Crystal record: Hf5SSe5Te4 (P3m1)

The starting structure is that of HfSe2 (P-3m1), with 1/10 of the Se replaced by S and 2/5 of the Se replaced by Te in one ordered arrangement.

The geometry is from r2SCAN+D3(BJ) (VASP, 500 eV cutoff) under symmetry constraints. Single-point runs followed with the hybrid HSE06+D3(BJ) (VASP). Values from rev-vdW-DF2 (VASP) follow a separate relaxation.

Computing times, on virtual CPUs of a shared AMD EPYC server
Method | k-points | One run
r2SCAN+D3(BJ) (VASP) | 10×10×1 | not given
r2SCAN+D3(BJ) (GPAW) | 10×10×1 | 8.6 min on 8 CPUs
rev-vdW-DF2 (VASP) | 10×10×1 | not given
r2SCAN (VASP) | 10×10×1 | not given
TM (VASP) | 10×10×1 | not given
HSE06+D3(BJ) (VASP) | 10×10×1 | not given
One run is the wall time to compute the 15-atom cell from scratch, at fixed geometry with those k-points, plus any analysis of its bands, orbitals and charges, which differs between methods. HSE06+D3(BJ) (VASP) takes its exact exchange from every second k-point along each axis.

The formation energy's elemental references include the S8 molecule. HSE06+D3(BJ) tends to make a metal's bands too wide and its moments too large, so a GGA is often nearer to measurement. The density of states is a broadened average over interpolated bands, and can be 20% or more from the value at the Fermi level itself.

The crystal is trigonal (P3m1). Its primitive cell in extended XYZ format, in Å:
15
Lattice="3.8064 0 0 -1.9032 3.2964 0 0 0 32.1511" pbc="T T T"
S 0 2.198 8.005
Se 1.903 1.099 5.131
Se 1.903 1.099 11.063
Se 1.903 1.099 17.612
Se 1.903 1.099 24.178
Se 0 2.198 27.236
Te 0 2.198 1.922
Te 0 2.198 14.393
Te 0 2.198 20.944
Te 1.903 1.099 30.44
Hf 0 0 0.105
Hf 0 0 6.684
Hf 0 0 12.544
Hf 0 0 19.096
Hf 0 0 25.706

Method | Formation energy (eV/atom) | Volume per atom (Å³) | Density of states within 0.4 eV of E_F (states/eV per atom)
r2SCAN+D3(BJ) | −1.348 | 26.89 | 0.20
HSE06+D3(BJ) | n/a | n/a | 0.16
rev-vdW-DF2 | −1.162 | 26.47 | 0.26

It has no band gap in r2SCAN+D3(BJ), and the states at the Fermi level are mainly Hf d. It has none in HSE06+D3(BJ) either.